Relaxed structures: PdSnSe4

One point defect at a time was put into a sheet of PdSnSe4: Se vacancy (next to 2 Pd and 1 Sn); Sn vacancy; Se-on-Sn antisite. The perfect cell has 36 atoms. Its lattice was held, and the atoms relaxed.

A sheet of PdSnSe4, relaxed in r2SCAN:
36
Lattice="6.4911 11.3151 0 -12.9823 0 0 0 0 16.0819" pbc="T T F"
Se -10.942 0 6.534
Se -4.451 0 6.534
Se -4.451 3.772 6.534
Se 2.04 3.772 6.534
Se -4.451 7.543 6.534
Se 2.04 7.543 6.534
Se -7.443 1.886 6.649
Se -0.951 1.886 6.649
Se -7.443 5.658 6.649
Se -0.951 5.658 6.649
Se -7.443 9.429 6.649
Se -0.951 9.429 6.649
Pd -6.491 0 8.041
Pd 0 0 8.041
Sn -9.737 1.886 8.041
Sn -3.246 1.886 8.041
Pd -6.491 3.772 8.041
Pd 0 3.772 8.041
Sn -3.246 5.658 8.041
Sn 3.246 5.658 8.041
Pd -6.491 7.543 8.041
Pd 0 7.543 8.041
Sn -3.246 9.429 8.041
Sn 3.246 9.429 8.041
Se -5.54 1.886 9.432
Se 0.951 1.886 9.432
Se -5.54 5.658 9.432
Se 0.951 5.658 9.432
Se -5.54 9.429 9.432
Se 0.951 9.429 9.432
Se -8.532 0 9.547
Se -2.04 0 9.547
Se -8.532 3.772 9.547
Se -2.04 3.772 9.547
Se -8.532 7.543 9.547
Se -2.04 7.543 9.547

A sheet of PdSnSe4, relaxed in HSE06:
36
Lattice="6.451 11.281 0 -12.902 0 0 0 0 16.0819" pbc="T T F"
Se -10.878 0 6.545
Se -4.427 0 6.545
Se -4.427 3.76 6.545
Se 2.024 3.76 6.545
Se -4.427 7.521 6.545
Se 2.024 7.521 6.545
Se -7.389 1.88 6.663
Se -0.938 1.88 6.663
Se -7.389 5.641 6.663
Se -0.938 5.641 6.663
Se -7.389 9.401 6.663
Se -0.938 9.401 6.663
Pd -6.451 0 8.041
Pd 0 0 8.041
Sn -9.676 1.88 8.041
Sn -3.225 1.88 8.041
Pd -6.451 3.76 8.041
Pd 0 3.76 8.041
Sn -3.225 5.641 8.041
Sn 3.225 5.641 8.041
Pd -6.451 7.521 8.041
Pd 0 7.521 8.041
Sn -3.226 9.401 8.041
Sn 3.225 9.401 8.041
Se -5.513 1.88 9.419
Se 0.938 1.88 9.419
Se -5.513 5.641 9.419
Se 0.938 5.641 9.419
Se -5.513 9.401 9.419
Se 0.938 9.401 9.419
Se -8.475 0 9.537
Se -2.024 0 9.537
Se -8.475 3.76 9.537
Se -2.024 3.76 9.537
Se -8.475 7.521 9.537
Se -2.024 7.521 9.537

A neutral Se vacancy (next to 2 Pd and 1 Sn) in a sheet of PdSnSe4, 36-atom cell, relaxed in r2SCAN:
35
Lattice="6.4911 11.3151 0 -12.9823 0 0 0 0 16.0819" pbc="T T F"
Se -4.502 0.008 6.543
Se -4.502 3.763 6.543
Se -4.444 7.549 6.494
Se 2.047 7.538 6.494
Se -10.919 0.053 6.559
Se 2.063 3.718 6.559
Se -0.927 5.646 6.64
Se -7.439 5.65 6.626
Se -7.418 9.441 6.64
Se -0.948 9.436 6.626
Se -0.992 1.886 6.66
Sn -3.285 1.886 8.046
Sn -9.717 5.664 8.006
Sn -3.238 5.673 8.006
Pd -6.474 7.53 8.019
Pd 0.018 7.557 8.019
Sn -3.226 9.422 8.006
Sn 3.253 9.414 8.006
Pd -0.016 0.004 8.054
Pd -6.451 3.81 8.078
Pd -0.016 3.767 8.054
Pd 0.041 11.277 8.078
Sn -9.914 1.886 8.245
Se -5.587 1.886 9.382
Se 0.97 5.666 9.415
Se -5.521 9.421 9.415
Se -8.507 0.03 9.494
Se -8.507 3.742 9.494
Se -2.051 3.796 9.535
Se -5.467 5.762 9.471
Se -8.512 7.529 9.524
Se -2.02 7.558 9.524
Se 1.024 9.325 9.471
Se 4.44 11.291 9.535
Se 0.837 1.886 9.552

A neutral Se vacancy (next to 2 Pd and 1 Sn) in a sheet of PdSnSe4, 36-atom cell, relaxed in PBEsol:
35
Lattice="6.4478 11.2508 0 -12.8956 0 0 0 0 16.0819" pbc="T T F"
Se -4.491 0.017 6.55
Se -4.491 3.733 6.55
Se -4.432 7.503 6.487
Se 2.016 7.498 6.487
Se -10.867 0.055 6.561
Se 2.029 3.695 6.561
Se -7.372 5.609 6.637
Se -0.897 5.614 6.648
Se -7.345 9.387 6.648
Se -0.924 9.392 6.637
Se -0.972 1.875 6.678
Sn -9.656 5.635 8.003
Sn -3.213 5.638 7.999
Pd -6.43 7.482 8.013
Pd 0.018 7.519 8.013
Sn -3.208 9.366 8.003
Sn 3.235 9.363 7.999
Pd -0.012 0.005 8.055
Sn -3.262 1.875 8.065
Pd -0.012 3.745 8.055
Pd -6.411 3.788 8.084
Pd 0.036 11.213 8.084
Sn -9.837 1.875 8.245
Se -5.572 1.875 9.382
Se 0.946 5.641 9.401
Se -5.501 9.36 9.401
Se -8.435 0.023 9.501
Se 0.811 1.875 9.538
Se -8.435 3.728 9.501
Se -2.016 3.78 9.541
Se -5.444 5.727 9.454
Se -8.437 7.488 9.52
Se -1.989 7.513 9.52
Se 1.004 9.274 9.454
Se 4.431 11.221 9.541

A neutral Se vacancy (next to 2 Pd and 1 Sn) in a sheet of PdSnSe4, 36-atom cell, relaxed in HSE06:
35
Lattice="6.451 11.281 0 -12.902 0 0 0 0 16.0819" pbc="T T F"
Se -4.42 7.528 6.504
Se 2.031 7.514 6.504
Se -4.473 0.009 6.551
Se -10.85 0.06 6.577
Se 2.052 3.701 6.577
Se -4.473 3.751 6.551
Se -7.387 5.635 6.633
Se -0.936 9.406 6.633
Se -0.976 1.88 6.676
Se -0.911 5.626 6.653
Se -7.362 9.416 6.653
Sn -3.264 1.88 8.046
Sn -9.653 5.645 8.004
Sn -3.221 5.654 8.001
Pd -6.434 7.509 8.017
Pd 0.017 7.532 8.017
Sn -3.202 9.396 8.004
Sn 3.23 9.387 8.001
Pd -0.015 0.004 8.057
Pd -6.412 3.789 8.074
Pd -0.015 3.757 8.057
Pd 0.039 11.252 8.074
Sn -9.859 1.88 8.264
Se -5.554 1.88 9.373
Se 0.957 5.651 9.401
Se -5.494 9.391 9.401
Se -8.45 0.029 9.491
Se 0.81 1.88 9.548
Se -8.45 3.731 9.491
Se -2.037 3.787 9.524
Se -5.441 5.744 9.457
Se -8.456 7.509 9.51
Se -2.005 7.533 9.51
Se 1.01 9.297 9.457
Se 4.414 11.254 9.524

A neutral Sn vacancy in a sheet of PdSnSe4, 36-atom cell, relaxed in r2SCAN:
35
Lattice="6.4911 11.3151 0 -12.9823 0 0 0 0 16.0819" pbc="T T F"
Se -1.121 1.886 6.426
Se -10.921 0.143 6.495
Se 2.061 3.629 6.495
Se -1.08 5.825 6.541
Se 2.025 7.466 6.516
Se -4.466 7.621 6.516
Se -7.571 9.262 6.541
Se -4.544 0.016 6.623
Se -4.544 3.756 6.623
Se -7.39 5.554 6.764
Se -0.899 9.533 6.764
Se -8.034 1.886 7.82
Pd -0.062 3.788 7.794
Pd 6.429 11.298 7.794
Sn -3.246 1.886 8.041
Sn -9.737 5.612 8.041
Sn -3.246 5.694 8.041
Pd -6.491 7.543 8.041
Pd 0 7.543 8.041
Sn 3.246 9.393 8.041
Sn -3.246 9.475 8.041
Se -11.439 1.886 8.261
Pd -6.429 3.788 8.288
Pd 0.062 11.298 8.288
Se 0.899 5.554 9.318
Se -5.592 9.533 9.318
Se -1.947 0.016 9.459
Se -1.947 3.756 9.459
Se -5.412 5.825 9.541
Se 1.08 9.262 9.541
Se -8.553 0.143 9.586
Se -8.553 3.629 9.586
Se -8.517 7.466 9.566
Se -2.025 7.621 9.566
Se -5.37 1.886 9.655

A neutral Sn vacancy in a sheet of PdSnSe4, 36-atom cell, relaxed in PBEsol:
35
Lattice="6.4478 11.2508 0 -12.8956 0 0 0 0 16.0819" pbc="T T F"
Se -1.085 1.875 6.444
Se -10.835 0.146 6.499
Se 2.06 3.604 6.499
Se 1.996 7.425 6.516
Se -4.452 7.576 6.516
Se -4.539 0.014 6.626
Se -4.539 3.736 6.626
Se -1.045 5.781 6.557
Se -7.493 9.22 6.557
Se -7.32 5.526 6.774
Se -0.873 9.475 6.774
Se -7.997 1.875 7.803
Pd -0.05 3.764 7.795
Pd 6.398 11.237 7.795
Sn -3.224 1.875 8.041
Sn -9.672 5.579 8.041
Sn -3.224 5.661 8.041
Pd -6.448 7.501 8.041
Pd 0 7.501 8.041
Sn 3.224 9.34 8.041
Sn -3.224 9.422 8.041
Se -11.346 1.875 8.279
Pd -6.398 3.764 8.287
Pd 0.05 11.237 8.287
Se 0.873 5.526 9.308
Se -5.575 9.475 9.308
Se -1.909 0.014 9.456
Se -1.909 3.736 9.456
Se -5.403 5.781 9.525
Se 1.045 9.22 9.525
Se -8.508 0.146 9.583
Se -5.363 1.875 9.638
Se -8.508 3.604 9.583
Se -8.444 7.425 9.566
Se -1.996 7.576 9.566

A neutral Sn vacancy in a sheet of PdSnSe4, 36-atom cell, relaxed in HSE06:
35
Lattice="6.451 11.281 0 -12.902 0 0 0 0 16.0819" pbc="T T F"
Se -1.114 1.88 6.428
Se -10.851 0.149 6.481
Se 2.051 3.612 6.481
Se -1.087 5.833 6.538
Se 2.004 7.44 6.521
Se -4.447 7.601 6.521
Se -7.538 9.208 6.538
Se -4.53 0.016 6.639
Se -4.53 3.745 6.639
Se -7.334 5.526 6.792
Se -0.883 9.515 6.792
Pd -0.063 3.774 7.771
Pd 6.388 11.267 7.771
Se -8.013 1.88 7.905
Sn -3.225 1.88 8.041
Sn -9.676 5.614 8.041
Sn -3.225 5.671 8.041
Pd -6.451 7.521 8.041
Pd 0 7.521 8.041
Sn -3.225 9.428 8.041
Sn 3.225 9.37 8.041
Se -11.34 1.88 8.177
Pd -6.388 3.774 8.31
Pd 0.063 11.267 8.31
Se 0.883 5.526 9.29
Se -5.568 9.515 9.29
Se -1.921 0.016 9.443
Se -1.921 3.745 9.443
Se -5.364 5.833 9.544
Se 1.087 9.208 9.544
Se -8.502 0.149 9.601
Se -8.502 3.612 9.601
Se -8.455 7.44 9.561
Se -2.004 7.601 9.561
Se -5.337 1.88 9.654

A neutral Se-on-Sn antisite in a sheet of PdSnSe4, 36-atom cell, relaxed in r2SCAN:
36
Lattice="6.4911 11.3151 0 -12.9823 0 0 0 0 16.0819" pbc="T T F"
Se -10.928 0.046 6.541
Se -4.465 0.002 6.538
Se 2.054 3.726 6.541
Se -4.465 3.77 6.538
Se 2.042 7.526 6.538
Se -4.449 7.561 6.538
Se -0.952 1.886 6.647
Se -7.463 1.886 6.65
Se -0.939 5.65 6.65
Se -7.443 5.655 6.65
Se -7.43 9.437 6.65
Se -0.952 9.432 6.65
Pd -12.977 0.006 8.039
Pd -6.497 0.006 8.042
Se -9.737 1.886 8.041
Sn -3.246 1.886 8.041
Pd -6.497 3.766 8.042
Pd 0.005 3.766 8.039
Sn -9.737 5.625 8.041
Sn -3.246 5.664 8.041
Pd -6.491 7.543 8.041
Pd 0 7.543 8.041
Sn 3.246 9.422 8.041
Sn -3.246 9.462 8.041
Se -5.539 1.886 9.435
Se 0.972 1.886 9.431
Se -5.552 5.65 9.432
Se 0.952 5.655 9.431
Se -5.539 9.432 9.431
Se 0.939 9.437 9.432
Se -8.545 0.046 9.541
Se -2.026 0.002 9.544
Se -8.545 3.726 9.541
Se -2.026 3.77 9.544
Se -8.533 7.526 9.543
Se -2.042 7.561 9.543

A neutral Se-on-Sn antisite in a sheet of PdSnSe4, 36-atom cell, relaxed in PBEsol:
36
Lattice="6.4478 11.2508 0 -12.8956 0 0 0 0 16.0819" pbc="T T F"
Se -4.458 0.003 6.539
Se -10.864 0.06 6.543
Se -4.458 3.747 6.539
Se 2.032 3.69 6.543
Se -4.436 7.52 6.539
Se 2.011 7.481 6.539
Se -7.408 1.875 6.66
Se -0.926 1.875 6.659
Se -7.376 5.623 6.662
Se -0.91 5.615 6.662
Se -7.358 9.387 6.662
Se -0.928 9.378 6.662
Pd -12.886 0.008 8.039
Pd -6.457 0.008 8.042
Se -9.672 1.875 8.041
Sn -3.224 1.875 8.041
Pd -6.457 3.742 8.042
Pd 0.009 3.742 8.039
Sn -9.672 5.589 8.041
Sn -3.224 5.632 8.041
Pd -6.448 7.501 8.041
Pd 0 7.501 8.041
Sn -3.224 9.412 8.041
Sn 3.224 9.369 8.041
Se -5.522 1.875 9.423
Se 0.96 1.875 9.421
Se -5.537 5.615 9.42
Se 0.928 5.623 9.42
Se -5.52 9.378 9.42
Se 0.91 9.387 9.42
Se -1.989 0.003 9.543
Se -8.479 0.06 9.539
Se -8.479 3.69 9.539
Se -1.989 3.747 9.543
Se -8.459 7.481 9.543
Se -2.011 7.52 9.543

A neutral Se-on-Sn antisite in a sheet of PdSnSe4, 36-atom cell, relaxed in HSE06:
36
Lattice="6.451 11.281 0 -12.902 0 0 0 0 16.0819" pbc="T T F"
Se -4.443 0.003 6.549
Se -4.443 3.758 6.549
Se -4.424 7.539 6.55
Se 2.027 7.502 6.55
Se -10.858 0.056 6.553
Se 2.044 3.705 6.553
Se -7.422 1.88 6.666
Se -0.939 1.88 6.66
Se -7.389 5.637 6.665
Se -0.924 5.631 6.664
Se -7.375 9.41 6.664
Se -0.938 9.404 6.665
Pd -12.894 0.008 8.039
Pd -6.459 0.008 8.042
Se -9.676 1.88 8.041
Sn -3.225 1.88 8.041
Pd -6.459 3.752 8.042
Pd 0.008 3.752 8.039
Sn -9.676 5.605 8.041
Sn -3.225 5.647 8.041
Pd -6.451 7.521 8.041
Pd 0 7.521 8.041
Sn -3.225 9.436 8.041
Sn 3.225 9.395 8.041
Se -5.512 1.88 9.422
Se 0.971 1.88 9.416
Se -5.527 5.631 9.418
Se 0.938 5.637 9.417
Se -5.513 9.404 9.417
Se 0.924 9.41 9.418
Se -2.008 0.003 9.533
Se -8.495 0.056 9.529
Se -8.495 3.705 9.529
Se -2.008 3.758 9.533
Se -8.478 7.502 9.532
Se -2.027 7.539 9.532
